AgCuIn3 (P3m1)

This crystal was derived from AgCuAl3 (P3m1; itself made from Cu2Al3 by substitution) by replacing Al by In.

Method
Structure relaxed by PBEsol in a DFT program. Relaxed separately: the machine-learned potential SevenNet-l3i5.

Computing times, on virtual CPUs of a shared Intel Xeon (Granite Rapids) server
Method | k-points | One run
PBEsol | 11×11×8 | 2.3 min on 1 CPU
SevenNet-l3i5 | n/a | under 1 s on 1 CPU
One run is the wall time to compute the 5-atom cell from scratch, at fixed geometry with those k-points, plus any analysis of its bands, orbitals and charges, which differs between methods.

PBEsol: This metal's shear constants change too much with the k-mesh or smearing to give. The plasma energy is the unscreened one, from the bands' slopes on the Fermi surface, which was sampled on a fine grid of its own, and not on the k-mesh. It is not the plasmon's energy, which is shifted by transitions between bands. Among metals that have been measured, Drude fits to optical data mostly come within 10% of such values for simple and noble metals. They are up to about 40% lower for transition metals and their compounds, and lower still for strongly correlated ones. The mean over directions is a root mean square. The product ρλ of resistivity and mean free path follows from the Fermi surface alone, which was sampled on a fine grid of its own, and not on the k-mesh. It assumes one mean free path λ for all electrons, and gives neither ρ nor λ by itself. The smaller it is, the less resistivity a thin film's or wire's surfaces add. As a guide to real films it is rough: among metals that have been measured, fits to resistivity against thickness match it for some, and are larger for most, at times tenfold. The mean over directions is a harmonic one.

Structure
The crystal is trigonal (P3m1). Its primitive cell in extended XYZ format, in Å:
5
Lattice="4.5577 0 0 -2.2789 3.9471 0 0 0 5.7358" pbc="T T T"
In 0 0 0.171
In 0 2.631 1.971
In 2.279 1.316 3.649
Cu 2.279 1.316 0.885
Ag 0 2.631 4.797

Properties
Formation energy (eV/atom): PBEsol gives 0.036, SevenNet-l3i5 gives 0.027
Volume per atom (Å³): PBEsol gives 20.64, SevenNet-l3i5 gives 21.79
Drude plasma energy (mean over directions), in eV: PBEsol gives 7.25
Resistivity times mean free path, ρλ (mean over directions), in 10⁻¹⁶ Ω m²: PBEsol gives 10.7

It has no band gap in PBEsol.

Stability
At 0 K, PBEsol finds an imaginary vibration in a supercell of 90 atoms, which may only come from too few k-points. In PBEsol it is unstable against its elements.